Crystal record: BaPtInGe2 (I4mm)

BaPtInGe2 was modelled from BaPtSnGe2 (I4mm) by replacing Sn by In.

Our DFT code relaxed the cell in r2SCAN, with our DFT code's soft PAW datasets, plane waves to 500 eV, Gaussian smearing of 0.1 eV. A copy was also relaxed with the hybrid HSE06 (our DFT code), PBEsol (our DFT code) and the machine-learned potential PET-MAD-S 1.6.

Computing times, on virtual CPUs of a shared AMD EPYC server
Method | k-points | One run
r2SCAN (our DFT code) | 8×8×8 | 83 s on 1 CPU
r2SCAN (VASP) | 8×8×8 | not given
PBEsol (our DFT code) | 8×8×8 | 52 s on 1 CPU
MS2 (GPAW) | 8×8×8 | not given
rMGGAC (VASP) | 8×8×8 | not given
HSE06 (our DFT code) | 8×8×8 | 64 s on 8 CPUs
HISS (our DFT code) | 8×8×8 | 72 s on 8 CPUs
PET-MAD-S 1.6 | n/a | under 1 s on 1 CPU
One run is the wall time to compute the 5-atom cell from scratch, at fixed geometry with those k-points, plus any analysis of its bands, orbitals and charges, which differs between methods.

HSE06 tends to make a metal's bands too wide and its moments too large, so a GGA is often nearer to measurement. The density of states is a broadened average over interpolated bands, and can be 20% or more from the value at the Fermi level itself. The k-mesh alone can make changes of about 3% in the density of states, so its trend here is hardly resolved.

The crystal is tetragonal (I4mm). Its primitive cell in POSCAR format:
BaPtInGe2
1.0
-4.6894 0 0
0 4.6894 0
2.3447 -2.3447 -5.3404
Ge In Ba Pt
2 1 1 1
Direct
0.745 0.245 0.49
0.245 0.745 0.49
0.3981 0.3981 0.7961
0.001 0.001 0.0021
0.6528 0.6528 0.3056

At 0 K, PBEsol finds no imaginary vibration at the zone centre.

Property | Method and value
Formation energy (eV/atom) | r2SCAN gives −0.660, HSE06 gives −0.659, PBEsol gives −0.640, PET-MAD-S 1.6 gives −0.661
Volume per atom (Å³) | r2SCAN gives 23.49, HSE06 gives 23.41, PBEsol gives 22.88, PET-MAD-S 1.6 gives 23.44
Bulk modulus (GPa) | PBEsol gives 79, PET-MAD-S 1.6 gives 77
Density of states within 0.4 eV of E_F (states/eV per atom) | r2SCAN gives 0.33, HSE06 gives 0.28, PBEsol gives 0.35
Shear modulus (GPa) | PBEsol gives 38, PET-MAD-S 1.6 gives 34
Debye temperature from elasticity (K) | PBEsol gives 245, PET-MAD-S 1.6 gives 234

It has no band gap in r2SCAN. It has none in HSE06 or HISS either.